Computed properties of NiZnGa (Imma)

The starting structure is a calculated one from the Alexandria database (agm002114648).

The geometry is from r2SCAN (our DFT code, 500 eV cutoff) under symmetry constraints. Values from PBEsol (our DFT code) and the machine-learned potential PET-OMat-S follow a separate relaxation.

Computing times, on virtual CPUs of a shared AMD EPYC server
Method | k-points | One run
r2SCAN (our DFT code) | 10×10×10 | 87 s on 1 CPU
r2SCAN (VASP) | 10×10×10 | not given
PBEsol (our DFT code) | 10×10×10 | 59 s on 1 CPU
r2SCAN (our DFT code, second run) | 10×10×10 | 64 s on 1 CPU
HSE06 (our DFT code) | 8×8×8 | 63 s on 6 CPUs
PET-OMat-S | n/a | under 1 s on 1 CPU
PBEsol+DMFT (w2dynamics) | 10×10×10 | not given
One run is the wall time to compute the 6-atom cell from scratch, at fixed geometry with those k-points, plus any analysis of its bands, orbitals and charges, which differs between methods. DMFT's k-points and times are for primitive cells, which can have fewer atoms, and one run covers its bands and all the iterations of its loop.

The properties listed below are for a state with no moment on Ni. The density of states is a broadened average over interpolated bands, and can be 20% or more from the value at the Fermi level itself.

{"space_group": "Imma (No. 74)", "abc_angstrom": [5.167, 5.864, 5.842], "angles": [90, 90, 90], "sites": [["Ni", "4d", 0.25, 0.25, 0.75], ["Zn", "4a", 0, 0, 0], ["Ga", "4b", 0, 0, 0.5]]}

At 0 K, PBEsol finds no imaginary vibration at the zone centre.

Formation energy (eV/atom): r2SCAN gives −0.281, PBEsol gives −0.282, PET-OMat-S gives −0.270
Volume per atom (Å³): r2SCAN gives 14.75, PBEsol gives 14.61, PET-OMat-S gives 15.28
Bulk modulus (GPa): PBEsol gives 120, PET-OMat-S gives 104
Density of states at E_F (states/eV per atom): r2SCAN gives 0.34, PBEsol gives 0.36
Shear modulus (GPa): PBEsol gives 57, PET-OMat-S gives 52
Debye temperature from elasticity (K): PBEsol gives 378, PET-OMat-S gives 364
Highest phonon at Γ (cm⁻¹): PBEsol gives 318, PET-OMat-S gives 297

It has no band gap in r2SCAN. It has none in HSE06 either. Dynamical mean-field theory (PBEsol+DMFT in w2dynamics; U = 8.5 eV and J = 0.93 eV on Ni d) describes the paramagnet at 600 K. Such results depend on U and J. The paramagnet is a Fermi liquid. It has a mass enhancement of 1.1 and no large unscreened d moment.